Relaxed structures from a DFT study of interstitial Mo in CeO2 (Fm-3m)

They can include metastable forms and reference structures, such as a clean host or a free molecule. Learned potentials proposed many of the starting structures, and made any amorphous part.

A periodic cell (Ce20MoO40, charge +2), relaxed in DD-RSH-CAM:
61
Lattice="-2.7188 5.4377 8.1565 8.1565 5.4377 2.7188 -8.1565 5.4377 -2.7188" pbc="T T T"
O -6.773 6.781 -1.361
O -4.088 4.097 -1.345
O -4.078 6.799 -1.348
Ce -2.72 2.718 -0.004
Ce -5.431 5.444 0.011
Ce -2.719 8.156 -0.003
O -1.35 4.097 1.339
O -1.36 6.798 1.341
O -1.359 9.514 1.342
O -4.064 4.075 1.356
O 1.384 4.091 1.357
O 4.078 4.076 1.371
O -4.061 6.777 1.366
O 1.335 6.782 1.356
O 4.069 6.777 1.374
O -6.87 6.878 1.443
O -4.061 9.534 1.366
O 1.336 9.53 1.355
Ce 0.019 2.718 2.58
Ce -2.705 5.43 2.709
Ce 2.726 5.43 2.73
Mo -8.156 8.155 2.716
Ce -5.301 8.155 2.734
Ce -0.03 8.155 2.689
Ce -2.704 10.882 2.709
O -9.443 9.434 3.989
O -6.884 9.432 4.002
O -1.272 3.995 4.148
O -4.079 6.783 4.1
O -1.374 6.8 4.057
O 1.379 6.8 4.06
O 4.093 6.798 4.076
O 6.806 6.778 4.057
O -4.079 9.529 4.1
O -1.374 9.511 4.057
O 1.377 9.511 4.061
O -4.077 12.22 4.051
O -1.274 12.315 4.148
O 1.287 3.996 4.162
Ce 0 5.582 5.435
Ce 2.745 8.156 5.405
Ce 0 10.73 5.435
Ce -5.452 10.867 5.442
Ce -2.855 13.594 5.417
Ce -2.744 8.156 5.465
O -1.286 12.317 6.707
O 1.273 12.315 6.722
O -4.093 6.798 6.794
O -1.377 6.801 6.809
O 1.375 6.8 6.813
O -4.092 9.513 6.794
O -1.378 9.512 6.809
O 1.375 9.511 6.812
O 4.08 9.53 6.77
O -4.096 12.214 6.785
Ce -2.725 10.882 8.139
Ce 0.03 8.156 8.179
Ce 2.705 10.882 8.16
Ce -0.018 13.593 8.291
O 4.061 9.534 9.504
Ce 5.431 10.866 10.858
